Relaxed structures: HfSiO4

In HfSiO4, one Hf atom in 8 was replaced by Ba or Gd. All runs used one cell of 48 atoms, in which the atoms and the lattice relaxed.

HfSiO4 (I41/amd), relaxed in PBEsol+D3(BJ)-ATM (our DFT code):
{"group": "I4_1/amd", "origin": 2, "cell": {"a": 6.558, "c": 5.951}, "sites": [["Hf", "4a", 0, 0.25, 0.875], ["O", "16h", 0, 0.0649, 0.1933], ["Si", "4b", 0, 0.25, 0.375]]}

Ba substituting for Hf in HfSiO4 (I41/amd), 1 in 8, spin-polarized, relaxed in HSE06 (our DFT code):
{"group": "I-42m", "cell": {"a": 9.426, "c": 12.12}, "sites": [["Ba", "2a", 0, 0, 0], ["Hf", "2b", 0, 0, 0.5], ["Hf", "4d", 0, 0.5, 0.25], ["Hf", "8i", 0.2484, 0.2484, 0.6282], ["O", "8i", 0.0928, 0.0928, 0.6549], ["O", "8i", 0.0989, 0.0989, 0.1801], ["O", "8i", 0.1516, 0.1516, 0.4578], ["O", "8i", 0.176, 0.176, 0.9718], ["O", "16j", 0.0895, 0.4073, 0.5908], ["O", "16j", 0.1541, 0.3386, 0.7845], ["Si", "4c", 0, 0.5, 0], ["Si", "4e", 0, 0, 0.2573], ["Si", "8i", 0.2434, 0.2434, 0.3711]]}

Ba substituting for Hf in HfSiO4 (I41/amd), 1 in 8, spin-polarized, relaxed in PBEsol (VASP):
{"group": "I-42m", "cell": {"a": 9.401, "c": 12.104}, "sites": [["Ba", "2a", 0, 0, 0], ["Hf", "2b", 0, 0, 0.5], ["Hf", "4d", 0, 0.5, 0.25], ["Hf", "8i", 0.2485, 0.2485, 0.6275], ["O", "8i", 0.0937, 0.0937, 0.6543], ["O", "8i", 0.1001, 0.1001, 0.1801], ["O", "8i", 0.1495, 0.1495, 0.4574], ["O", "8i", 0.1765, 0.1765, 0.9729], ["O", "16j", 0.0897, 0.4063, 0.5919], ["O", "16j", 0.1532, 0.339, 0.7834], ["Si", "4c", 0, 0.5, 0], ["Si", "4e", 0, 0, 0.2574], ["Si", "8i", 0.2433, 0.2433, 0.3713]]}

Ba substituting for Hf in HfSiO4 (I41/amd), 1 in 8, spin-polarized, relaxed in r2SCAN (our DFT code):
{"group": "I-42m", "cell": {"a": 9.43, "c": 12.14}, "sites": [["Ba", "2a", 0, 0, 0], ["Hf", "2b", 0, 0, 0.5], ["Hf", "4d", 0, 0.5, 0.25], ["Hf", "8i", 0.2488, 0.2488, 0.6278], ["O", "8i", 0.0934, 0.0934, 0.6552], ["O", "8i", 0.0993, 0.0993, 0.1811], ["O", "8i", 0.1496, 0.1496, 0.4558], ["O", "8i", 0.1774, 0.1774, 0.9717], ["O", "16j", 0.0895, 0.4068, 0.5906], ["O", "16j", 0.154, 0.339, 0.7845], ["Si", "4c", 0, 0.5, 0], ["Si", "4e", 0, 0, 0.2577], ["Si", "8i", 0.243, 0.243, 0.3712]]}

Ba substituting for Hf in HfSiO4 (I41/amd), 1 in 8, spin-polarized, relaxed in PBEsol+D3(BJ)-ATM (our DFT code):
{"group": "I-42m", "cell": {"a": 9.389, "c": 12.077}, "sites": [["Ba", "2a", 0, 0, 0], ["Hf", "2b", 0, 0, 0.5], ["Hf", "4d", 0, 0.5, 0.25], ["Hf", "8i", 0.2484, 0.2484, 0.627], ["O", "8i", 0.0934, 0.0934, 0.6547], ["O", "8i", 0.0998, 0.0998, 0.18], ["O", "8i", 0.1503, 0.1503, 0.4578], ["O", "8i", 0.1757, 0.1757, 0.9721], ["O", "16j", 0.0897, 0.4064, 0.5913], ["O", "16j", 0.1533, 0.3389, 0.7838], ["Si", "4c", 0, 0.5, 0], ["Si", "4e", 0, 0, 0.2572], ["Si", "8i", 0.2435, 0.2435, 0.3713]]}
